Monoclinic AlGa3P2Bi2 from first principles

This crystal was built from Al2PBi (I-42d) by replacing 75% of the Al by Ga in an ordered pattern.

Structure relaxed by HSE06 in our DFT code. Also run on that structure: mBEEF (VASP). Relaxed separately: r2SCAN (our DFT code) and the machine-learned potential PET-MAD-S 1.6.

Computing times, on virtual CPUs of a shared AMD EPYC server
Method | k-points | One run
HSE06 (our DFT code) | 6×6×6 | 89 s on 6 CPUs
HSE06 (VASP) | 3×3×3 | not given
r2SCAN (our DFT code) | 6×6×6 | 1.7 min on 1 CPU
mBEEF (VASP) | 6×6×6 | not given
MS2 (GPAW) | 6×6×6 | not given
B3LYP (our DFT code) | 3×3×3 | 58 s on 1 CPU
PET-MAD-S 1.6 | n/a | under 1 s on 1 CPU
One run is the wall time to compute the 8-atom cell from scratch, at fixed geometry with those k-points, plus any analysis of its bands, orbitals and charges, which differs between methods. Semilocal runs correct the energies, forces and stresses of HSE06 (VASP) for a coarse k-mesh, and a single run's time leaves them out.

Spin-orbit coupling is left out of the properties listed below, though the crystal holds Bi. The formation energy's elemental references include orthorhombic P. mBEEF is a meta-GGA that was fitted to molecules, solids and adsorption together. mBEEF typically makes a semiconductor's gap 0.5 eV too narrow.

The crystal is monoclinic, C2 (No. 5), with a = 13.057 Å, b = 5.910 Å, c = 5.907 Å, β = 116.9°. Its sites are Ga 4c (0.2501, 0.126, 0.705), 2a (0, 0.172, 0); Al 2b (0, 0.576, 1/2); P 4c (0.1253, 0.375, 0.375); Bi 4c (0.3757, 0.375, 0.126).

Property | Method and value
Band gap (eV) | HSE06 gives 0.77, r2SCAN gives 0.49, mBEEF gives 0.29
Formation energy (eV/atom) | HSE06 gives −0.246, r2SCAN gives −0.238, PET-MAD-S 1.6 gives −0.223
Volume per atom (Å³) | HSE06 gives 25.42, r2SCAN gives 25.40, PET-MAD-S 1.6 gives 25.43
Bulk modulus (GPa) | PET-MAD-S 1.6 gives 58
Harmonic-mean electron mass (m_e) | r2SCAN gives 0.038
Harmonic-mean hole mass (m_e) | r2SCAN gives 0.08

In HSE06 the gap is direct; the valence edge is mainly Bi p and P p; the conduction edge is mainly Ga s, P s and Bi s. PBEsol+D3(BJ) in the program GPAW disagrees on the formation energy, giving −0.100 eV/atom.

At 0 K, PBEsol in our DFT code finds no imaginary vibration at the zone centre.